Relaxed structures: Sc5AgSeS7

In Sc5AgSeS7, every Sc atom was replaced by Al, Ga or In. Each began in the structure of Sc5AgSeS7, and the atoms and the lattice relaxed within its symmetry.

Al5AgSeS7 (R3m), relaxed in PBEsol (VASP):
{"group": "R3m", "cell": {"a": 7.169, "c": 17.587}, "sites": [["Ag", "3a", 0, 0, 0.0025], ["Al", "3a", 0, 0, 0.2431], ["Al", "3a", 0, 0, 0.6327], ["Al", "9b", 0.1774, 0.3547, 0.4572], ["S", "3a", 0, 0, 0.8659], ["S", "9b", 0.0311, 0.5155, 0.3796], ["S", "9b", 0.1792, 0.3583, 0.2047], ["Se", "3a", 0, 0, 0.381]]}

Al5AgSeS7 (R3m), relaxed in r2SCAN (VASP):
{"group": "R3m", "cell": {"a": 7.195, "c": 17.661}, "sites": [["Ag", "3a", 0, 0, 0.002], ["Al", "3a", 0, 0, 0.2436], ["Al", "3a", 0, 0, 0.633], ["Al", "9b", 0.1776, 0.3553, 0.457], ["S", "3a", 0, 0, 0.8648], ["S", "9b", 0.0329, 0.5164, 0.3798], ["S", "9b", 0.1784, 0.3567, 0.205], ["Se", "3a", 0, 0, 0.3811]]}

Ga5AgSeS7 (R3m), unstable to distortion according to a learned potential, relaxed in PBEsol (VASP):
{"group": "R3m", "cell": {"a": 7.253, "c": 17.82}, "sites": [["Ag", "3a", 0, 0, 0.9984], ["Ga", "3a", 0, 0, 0.3668], ["Ga", "3a", 0, 0, 0.7565], ["Ga", "9b", 0.0211, 0.5106, 0.8763], ["S", "3a", 0, 0, 0.1337], ["S", "9b", 0.0238, 0.5119, 0.1284], ["S", "9b", 0.1807, 0.3614, 0.9541], ["Se", "3a", 0, 0, 0.6185]]}

Ga5AgSeS7 (R3m), unstable to distortion according to a learned potential, relaxed in r2SCAN (VASP):
{"group": "R3m", "cell": {"a": 7.291, "c": 17.921}, "sites": [["Ag", "3a", 0, 0, 0.0011], ["Ga", "3a", 0, 0, 0.2439], ["Ga", "3a", 0, 0, 0.6338], ["Ga", "9b", 0.1775, 0.3549, 0.4568], ["S", "3a", 0, 0, 0.8653], ["S", "9b", 0.0294, 0.5147, 0.3794], ["S", "9b", 0.1778, 0.3555, 0.2053], ["Se", "3a", 0, 0, 0.3815]]}

In5AgSeS7 (R3m), relaxed in PBEsol (VASP):
{"group": "R3m", "cell": {"a": 7.69, "c": 18.872}, "sites": [["Ag", "3a", 0, 0, 0.0022], ["In", "3a", 0, 0, 0.2434], ["In", "3a", 0, 0, 0.632], ["In", "9b", 0.1762, 0.3525, 0.4574], ["S", "3a", 0, 0, 0.8701], ["S", "9b", 0.0187, 0.5093, 0.378], ["S", "9b", 0.1803, 0.3606, 0.2047], ["Se", "3a", 0, 0, 0.3818]]}

In5AgSeS7 (R3m), relaxed in r2SCAN (VASP):
{"group": "R3m", "cell": {"a": 7.74, "c": 18.99}, "sites": [["Ag", "3a", 0, 0, 0.998], ["In", "3a", 0, 0, 0.368], ["In", "3a", 0, 0, 0.7563], ["In", "9b", 0.019, 0.5095, 0.876], ["S", "3a", 0, 0, 0.1309], ["S", "9b", 0.0259, 0.5129, 0.1284], ["S", "9b", 0.1771, 0.3543, 0.9551], ["Se", "3a", 0, 0, 0.6185]]}

In5AgSeS7 (R3m), held on the lattice of Sc5AgSeS7, relaxed in HSE06 (VASP):
{"group": "R3m", "cell": {"a": 7.651, "c": 18.656}, "sites": [["Ag", "3a", 0, 0, 0.9972], ["In", "3a", 0, 0, 0.3682], ["In", "3a", 0, 0, 0.7569], ["In", "9b", 0.0188, 0.5094, 0.8759], ["S", "3a", 0, 0, 0.1306], ["S", "9b", 0.0261, 0.5131, 0.1285], ["S", "9b", 0.1772, 0.3544, 0.9551], ["Se", "3a", 0, 0, 0.6185]]}

In5AgSeS7 (R3m), held on the lattice of Sc5AgSeS7, relaxed in PBEsol (VASP):
{"group": "R3m", "cell": {"a": 7.573, "c": 18.38}, "sites": [["Ag", "3a", 0, 0, 0.9962], ["In", "3a", 0, 0, 0.3684], ["In", "3a", 0, 0, 0.758], ["In", "9b", 0.0187, 0.5093, 0.8757], ["S", "3a", 0, 0, 0.1284], ["S", "9b", 0.0269, 0.5134, 0.1286], ["S", "9b", 0.175, 0.35, 0.9557], ["Se", "3a", 0, 0, 0.6191]]}

In5AgSeS7 (R3m), held on the lattice of Sc5AgSeS7, relaxed in r2SCAN (VASP):
{"group": "R3m", "cell": {"a": 7.653, "c": 18.637}, "sites": [["Ag", "3a", 0, 0, 0.9967], ["In", "3a", 0, 0, 0.3685], ["In", "3a", 0, 0, 0.7571], ["In", "9b", 0.0186, 0.5093, 0.8758], ["S", "3a", 0, 0, 0.1297], ["S", "9b", 0.0256, 0.5128, 0.1285], ["S", "9b", 0.1764, 0.3527, 0.9554], ["Se", "3a", 0, 0, 0.6189]]}
